Relaxed structures: Li12Mn4SO11

In Li12Mn4SO11, every Mn atom was replaced by Sc or Ga. Each began in the structure of Li12Mn4SO11, and the atoms and the lattice relaxed within its symmetry.

Li12Sc4SO11 (Amm2), held on the lattice of Li12Mn4SO11, relaxed in PBEsol:
{"group": "Amm2", "cell": {"a": 3.556, "b": 12.778, "c": 12.901}, "sites": [["Li", "2a", 0, 0, 0.2028], ["Li", "2a", 0, 0, 0.8304], ["Li", "4d", 0, 0.2141, 0.6256], ["Li", "4d", 0, 0.2413, 0.3397], ["Li", "4e", 0.5, 0.1317, 0.7755], ["Li", "4e", 0.5, 0.1519, 0.2316], ["Li", "4e", 0.5, 0.1687, 0.492], ["O", "2b", 0.5, 0, 0.8912], ["O", "4d", 0, 0.1055, 0.5112], ["O", "4d", 0, 0.1109, 0.2877], ["O", "4d", 0, 0.1118, 0.733], ["O", "4e", 0.5, 0.2312, 0.8806], ["O", "4e", 0.5, 0.2326, 0.1017], ["S", "2b", 0.5, 0, 0.121], ["Sc", "2a", 0, 0, 0.3896], ["Sc", "2a", 0, 0, 0.6278], ["Sc", "4e", 0.5, 0.1308, 0.99]]}
